Relaxed structures: MoB2

In MoB2, one B atom in 16 (site 1 of 2) was replaced by Se or Br. All runs used one cell of 24 atoms, in which the atoms and the lattice relaxed.

MoB2 (R-3m), relaxed in r2SCAN+SOC:
{"group": "R-3m", "cell": {"a": 3.013, "c": 20.876}, "sites": [["B", "6c", 0, 0, 0.1816], ["B", "6c", 0, 0, 0.3321], ["Mo", "6c", 0, 0, 0.0756]]}

MoB2 (R-3m), relaxed in HSEsol:
{"group": "R-3m", "cell": {"a": 2.991, "c": 20.629}, "sites": [["B", "6c", 0, 0, 0.1821], ["B", "6c", 0, 0, 0.3319], ["Mo", "6c", 0, 0, 0.0753]]}

Se substituting for B (site 1 of 2) in MoB2 (R-3m), 1 in 16, relaxed in r2SCAN:
{"group": "R3m", "cell": {"a": 6.122, "c": 21.165}, "sites": [["B", "3a", 0, 0, 0.182], ["B", "3a", 0, 0, 0.3276], ["B", "3a", 0, 0, 0.6698], ["B", "9b", 0.0014, 0.5007, 0.6675], ["B", "9b", 0.0015, 0.5007, 0.3327], ["B", "9b", 0.0031, 0.5015, 0.8181], ["B", "9b", 0.0439, 0.5219, 0.1838], ["Mo", "3a", 0, 0, 0.0754], ["Mo", "3a", 0, 0, 0.9298], ["Mo", "9b", 0.0246, 0.5123, 0.0735], ["Mo", "9b", 0.1679, 0.3358, 0.2578], ["Se", "3a", 0, 0, 0.8149]]}

Se substituting for B (site 1 of 2) in MoB2 (R-3m), 1 in 16, relaxed in PBEsol:
{"group": "R3m", "cell": {"a": 6.093, "c": 21.07}, "sites": [["B", "3a", 0, 0, 0.1822], ["B", "3a", 0, 0, 0.3278], ["B", "3a", 0, 0, 0.6699], ["B", "9b", 0.0013, 0.5006, 0.3325], ["B", "9b", 0.0013, 0.5007, 0.6675], ["B", "9b", 0.0037, 0.5018, 0.8179], ["B", "9b", 0.0436, 0.5218, 0.1841], ["Mo", "3a", 0, 0, 0.0753], ["Mo", "3a", 0, 0, 0.9293], ["Mo", "9b", 0.0233, 0.5116, 0.0735], ["Mo", "9b", 0.1677, 0.3355, 0.258], ["Se", "3a", 0, 0, 0.8148]]}

Se substituting for B (site 1 of 2) in MoB2 (R-3m), 1 in 16, relaxed in r2SCAN+SOC:
{"group": "R3m", "cell": {"a": 6.121, "c": 21.166}, "sites": [["B", "3a", 0, 0, 0.3302], ["B", "3a", 0, 0, 0.6724], ["B", "3a", 0, 0, 0.818], ["B", "9b", 0.1674, 0.3348, 0.0006], ["B", "9b", 0.1674, 0.3348, 0.6658], ["B", "9b", 0.1682, 0.3365, 0.5152], ["B", "9b", 0.1886, 0.3773, 0.1495], ["Mo", "3a", 0, 0, 0.0702], ["Mo", "3a", 0, 0, 0.9246], ["Mo", "9b", 0.0024, 0.5012, 0.0755], ["Mo", "9b", 0.179, 0.358, 0.2598], ["Se", "3a", 0, 0, 0.1851]]}

Se substituting for B (site 1 of 2) in MoB2 (R-3m), 1 in 16, relaxed in HSE06:
{"group": "R3m", "cell": {"a": 6.095, "c": 21.01}, "sites": [["B", "3a", 0, 0, 0.3299], ["B", "3a", 0, 0, 0.6727], ["B", "3a", 0, 0, 0.8175], ["B", "9b", 0.1672, 0.3343, 0.0011], ["B", "9b", 0.1675, 0.335, 0.6655], ["B", "9b", 0.1682, 0.3363, 0.5157], ["B", "9b", 0.1884, 0.3769, 0.1489], ["Mo", "3a", 0, 0, 0.0707], ["Mo", "3a", 0, 0, 0.9247], ["Mo", "9b", 0.002, 0.501, 0.0753], ["Mo", "9b", 0.1787, 0.3574, 0.2598], ["Se", "3a", 0, 0, 0.1857]]}

Se substituting for B (site 1 of 2) in MoB2 (R-3m), 1 in 16, relaxed in HSEsol:
{"group": "R3m", "cell": {"a": 6.07, "c": 20.913}, "sites": [["B", "3a", 0, 0, 0.33], ["B", "3a", 0, 0, 0.6726], ["B", "3a", 0, 0, 0.8173], ["B", "9b", 0.1671, 0.3342, 0.0012], ["B", "9b", 0.1675, 0.335, 0.6654], ["B", "9b", 0.1682, 0.3364, 0.5158], ["B", "9b", 0.188, 0.376, 0.1487], ["Mo", "3a", 0, 0, 0.071], ["Mo", "3a", 0, 0, 0.9248], ["Mo", "9b", 0.0017, 0.5009, 0.0752], ["Mo", "9b", 0.1784, 0.3568, 0.2598], ["Se", "3a", 0, 0, 0.1858]]}

Br substituting for B (site 1 of 2) in MoB2 (R-3m), 1 in 16, relaxed in r2SCAN:
{"group": "R3m", "cell": {"a": 6.17, "c": 21.142}, "sites": [["B", "3a", 0, 0, 0.1825], ["B", "3a", 0, 0, 0.3275], ["B", "3a", 0, 0, 0.6718], ["B", "9b", 0.0016, 0.5008, 0.3335], ["B", "9b", 0.0026, 0.5013, 0.6665], ["B", "9b", 0.0066, 0.5033, 0.8178], ["B", "9b", 0.0772, 0.5386, 0.1838], ["Br", "3a", 0, 0, 0.8126], ["Mo", "3a", 0, 0, 0.0748], ["Mo", "3a", 0, 0, 0.9312], ["Mo", "9b", 0.0334, 0.5167, 0.0729], ["Mo", "9b", 0.1693, 0.3385, 0.2586]]}

Br substituting for B (site 1 of 2) in MoB2 (R-3m), 1 in 16, relaxed in PBEsol:
{"group": "R3m", "cell": {"a": 6.137, "c": 21.042}, "sites": [["B", "3a", 0, 0, 0.3281], ["B", "3a", 0, 0, 0.6721], ["B", "3a", 0, 0, 0.8173], ["B", "9b", 0.1674, 0.3348, 0.0002], ["B", "9b", 0.1678, 0.3357, 0.6666], ["B", "9b", 0.1703, 0.3405, 0.5157], ["B", "9b", 0.2043, 0.4085, 0.1493], ["Br", "3a", 0, 0, 0.1873], ["Mo", "3a", 0, 0, 0.0697], ["Mo", "3a", 0, 0, 0.9253], ["Mo", "9b", 0.0036, 0.5018, 0.0746], ["Mo", "9b", 0.1822, 0.3645, 0.2602]]}

Br substituting for B (site 1 of 2) in MoB2 (R-3m), 1 in 16, relaxed in r2SCAN+SOC:
{"group": "R3m", "cell": {"a": 6.171, "c": 21.141}, "sites": [["B", "3a", 0, 0, 0.1825], ["B", "3a", 0, 0, 0.3275], ["B", "3a", 0, 0, 0.6718], ["B", "9b", 0.0016, 0.5008, 0.3335], ["B", "9b", 0.0026, 0.5013, 0.6665], ["B", "9b", 0.0066, 0.5033, 0.8179], ["B", "9b", 0.0772, 0.5386, 0.1838], ["Br", "3a", 0, 0, 0.8127], ["Mo", "3a", 0, 0, 0.0749], ["Mo", "3a", 0, 0, 0.9312], ["Mo", "9b", 0.0333, 0.5167, 0.0729], ["Mo", "9b", 0.1693, 0.3387, 0.2586]]}

Br substituting for B (site 1 of 2) in MoB2 (R-3m), 1 in 16, relaxed in HSE06:
{"group": "R3m", "cell": {"a": 6.141, "c": 20.987}, "sites": [["B", "3a", 0, 0, 0.1831], ["B", "3a", 0, 0, 0.3273], ["B", "3a", 0, 0, 0.6721], ["B", "9b", 0.0009, 0.5005, 0.3329], ["B", "9b", 0.0027, 0.5013, 0.6668], ["B", "9b", 0.0066, 0.5033, 0.8176], ["B", "9b", 0.073, 0.5365, 0.1847], ["Br", "3a", 0, 0, 0.8113], ["Mo", "3a", 0, 0, 0.0746], ["Mo", "3a", 0, 0, 0.9297], ["Mo", "9b", 0.0338, 0.5169, 0.0734], ["Mo", "9b", 0.1695, 0.3391, 0.2586]]}

Br substituting for B (site 1 of 2) in MoB2 (R-3m), 1 in 16, relaxed in HSEsol:
{"group": "R3m", "cell": {"a": 6.113, "c": 20.884}, "sites": [["B", "3a", 0, 0, 0.1832], ["B", "3a", 0, 0, 0.3273], ["B", "3a", 0, 0, 0.672], ["B", "9b", 0.0008, 0.5004, 0.3327], ["B", "9b", 0.0025, 0.5013, 0.6669], ["B", "9b", 0.0064, 0.5032, 0.8175], ["B", "9b", 0.0702, 0.5351, 0.1851], ["Br", "3a", 0, 0, 0.8111], ["Mo", "3a", 0, 0, 0.0743], ["Mo", "3a", 0, 0, 0.9291], ["Mo", "9b", 0.0332, 0.5166, 0.0734], ["Mo", "9b", 0.1691, 0.3382, 0.2587]]}
